Crystal record: Dy2VAu2 (P4/mbm)

The starting structure is that of Sc2Au2Sn (P4/mbm), with Sc replaced by Dy, and Sn replaced by V.

Method
VASP relaxed the atoms and the lattice in PBE, with PBE PAW potentials (V_pv, Dy_3, Au), a 520 eV cutoff, Gaussian smearing of 0.1 eV and 4×4×4 k-points along the computed cell's own vectors. The spins are collinear and spin–orbit coupling is left out, so no moment has an orbital part. An atom's moment is the part within a sphere round it, so the atoms' moments needn't add up to the cell's. In a test, such moments on V to Ni lay typically 0.2 to 0.4 μB from measured ordered moments. In a test, a search of spin orders like the one below ended with antiparallel spins for three in four known antiferromagnets, and with parallel ones for seven in eight ferromagnets.

Computing times, on virtual CPUs of a shared Intel Xeon server
Method | k-points | Work | Runs | Total CPU time
PBE (VASP) | 4×4×4 | 1 cell of 20 atoms, relaxed | 8 | 9.9 h
A total includes any relaxation, mostly from another method's geometry, and further runs for band edges, spin states, other properties or references, whose cells and meshes can differ.

The 4f electrons of Dy are frozen in the core, as in Dy³⁺, so no computed moment includes theirs. By Hund's rules the free ion has 10 μB, from spin and orbit together, and a crystal's field can lower that. The PBE formation energy is against the pure elements, each relaxed by the same method, and has no fitted corrections. In a test on known compounds, such values lay typically 0.05 eV per atom from measured enthalpies, and over 0.18 in one case of ten. It doesn't show whether the crystal is stable against other compounds.

Results
Property | Method and value
Net spin moment of the 20-atom cell, without the 4f electrons of Dy | PBE gives 0.00 μB
Formation energy | PBE gives −0.423 eV/atom
Volume | PBE gives 23.05 Å³ per atom

In PBE the state given has antiparallel spins that cancel, and no gap or one of under 0.1 eV. Its spins started with sizes of 2.5 μB on V. The cell was doubled to hold this order. The crystal was first relaxed from a start with parallel spins, and two other patterns of signs were then tried at that geometry. The lower lay 16 meV per atom of V below the first state, so it was relaxed in its turn and is the one given. The first had parallel spins, with a net moment of 16.30 μB for this cell. An order that wasn't tried may lie lower. The relaxation kept the symmetry of the atoms and their starting spins. Any distortions of under 0.02 Å were then averaged out.

Structure
The crystal is tetragonal (P4/mbm). Its 20-atom cell in fractional coordinates:
a, b, c = 7.682, 7.682, 7.812 Å; α, β, γ = 90°, 90°, 90°
V 0 0 0.25
V 0.5 0.5 0.25
V 0 0 0.75
V 0.5 0.5 0.75
Dy 0.1709 0.3291 0
Dy 0.8291 0.6709 0
Dy 0.6709 0.1709 0
Dy 0.3291 0.8291 0
Dy 0.1709 0.3291 0.5
Dy 0.8291 0.6709 0.5
Dy 0.6709 0.1709 0.5
Dy 0.3291 0.8291 0.5
Au 0.3667 0.1333 0.25
Au 0.6333 0.8667 0.25
Au 0.8667 0.3667 0.25
Au 0.1333 0.6333 0.25
Au 0.3667 0.1333 0.75
Au 0.6333 0.8667 0.75
Au 0.8667 0.3667 0.75
Au 0.1333 0.6333 0.75

Spin moments in μB, without the 4f electrons of Dy, in the same order of atoms:
PBE: 2.69 −2.69 −2.69 2.69 0.00 0.00 0.00 0.00 0.00 0.00 0.00 0.00 0.00 0.00 0.00 0.00 0.00 0.00 0.00 0.00